Crystal record: Sn3TeO4Br2 (Amm2)

This crystal was modelled from Pb3TeO4Br2 (Amm2) by replacing Pb by Sn.

Method
We optimised the atoms and lattice with plane-wave HSE06 in our DFT code, keeping the symmetry. For comparison we relaxed it with r2SCAN (our DFT code) and the machine-learned potential MACE-MPA-0.

Computing times, on virtual CPUs of a shared AMD EPYC server
Method | k-points | One run
HSE06 (our DFT code) | 4×5×5 | 71 s on 2 CPUs
HSE06 (VASP) | 3×3×3 | not given
r2SCAN (our DFT code) | 4×5×5 | 54 s on 1 CPU
MS2 (VASP) | 4×5×5 | not given
MS0 (VASP) | 4×5×5 | not given
B3PW91 (VASP) | 2×3×3 | not given
MACE-MPA-0 | n/a | under 1 s on 1 CPU
One run is the wall time to compute the 10-atom cell from scratch, at fixed geometry with those k-points, plus any analysis of its bands, orbitals and charges, which differs between methods. Semilocal runs correct the energies, forces and stresses of HSE06 (VASP) for a coarse k-mesh, and a single run's time leaves them out.

A machine-learned potential finds that this structure, once disturbed, distorts and gains at least 11 meV per atom. Spin-orbit coupling is left out of the properties listed below, though the crystal holds Te. The formation energy's elemental references include the Br2 molecule.

Structure
The crystal is orthorhombic (Amm2). Its primitive cell in POSCAR format:
Sn3TeO4Br2
1.0
5.511 0 0
0 2.7638 6.5534
0 -2.7638 6.5534
O Br Te Sn
4 2 1 3
Direct
0.7327 0.3336 0.8718
0.2673 0.8718 0.3336
0.2673 0.3336 0.8718
0.7327 0.8718 0.3336
0 0.3314 0.3314
0.5 0.8283 0.8283
0.5 0.1693 0.1693
0 0.0125 0.0125
0 0.7195 0.7195
0.5 0.5095 0.5095

Properties
Property | HSE06 | r2SCAN | MACE-MPA-0
Band gap (eV) | 1.96 | 1.39 | n/a
Formation energy (eV/atom) | −1.016 | −1.153 | −1.236
Volume per atom (Å³) | 19.96 | 19.85 | 21.30
Bulk modulus (GPa) | n/a | n/a | 35
Harmonic-mean electron mass (m_e) | 0.326 | 0.334 | n/a
Harmonic-mean hole mass (m_e) | 0.69 | 0.74 | n/a

In HSE06 the gap is indirect; the conduction edge is mainly Sn p and Te p. PBEsol in our DFT code disagrees on the band gap, giving 0.80 eV.

Stability
At 0 K, PBEsol in our DFT code finds no imaginary vibration at the zone centre, though MACE-MPA-0 finds it unstable, with imaginary vibration in a supercell of 80 atoms (down to 57i cm⁻¹).